Hf4InC2Sb (P-6m2)

The starting structure is a calculated one from the Open Quantum Materials Database.

Method
The geometry is from r2SCAN (our DFT code, 500 eV cutoff) under symmetry constraints. Values from PBEsol (our DFT code) and the machine-learned potential PET-OMat-S follow a separate relaxation.

Computing times, on virtual CPUs of a shared AMD EPYC server
Method | k-points | One run
r2SCAN (our DFT code) | 13×13×3 | 84 s on 1 CPU
r2SCAN (VASP) | 13×13×3 | not given
PBEsol (our DFT code) | 13×13×3 | 53 s on 1 CPU
r2SCAN+SOC (our DFT code) | 13×13×3 | 90 s on 2 CPUs
HLE17 (VASP) | 13×13×3 | not given
HSE06 (our DFT code) | 12×12×3 | 44 s on 12 CPUs
HSEsol (our DFT code) | 12×12×3 | 44 s on 12 CPUs
PET-OMat-S | n/a | under 1 s on 1 CPU
One run is the wall time to compute the 8-atom cell from scratch, at fixed geometry with those k-points, plus any analysis of its bands, orbitals and charges, which differs between methods.

The formation energy's elemental references include diamond-cubic C. The density of states is a broadened average over interpolated bands, and can be 20% or more from the value at the Fermi level itself.

Structure
The crystal is hexagonal (P-6m2). Its primitive cell in fractional coordinates:
a, b, c = 3.358, 3.358, 14.296 Å; α, β, γ = 90°, 90°, 120°
C 0.6667 0.3333 0.2561
C 0.6667 0.3333 0.7439
In 0 0 0
Sb 0.3333 0.6667 0.5
Hf 0 0 0.3412
Hf 0 0 0.6588
Hf 0.3333 0.6667 0.1721
Hf 0.3333 0.6667 0.8279

Properties
Property | r2SCAN | PBEsol | PET-OMat-S
Formation energy (eV/atom) | −0.845 | −0.795 | −0.753
Volume per atom (Å³) | 17.45 | 17.07 | 17.65
Bulk modulus (GPa) | n/a | 146 | 132
Density of states at E_F (states/eV per atom) | 0.33 | 0.33 | n/a
Shear modulus (GPa) | n/a | 84 | 74
Debye temperature from elasticity (K) | n/a | 341 | 324
Highest phonon at Γ (cm⁻¹) | n/a | 599 | 579

It has no band gap in r2SCAN, and the states at the Fermi level are mainly Hf d. It has none in HSE06 or HSEsol either.

Stability
At 0 K, PBEsol finds no imaginary vibration at the zone centre.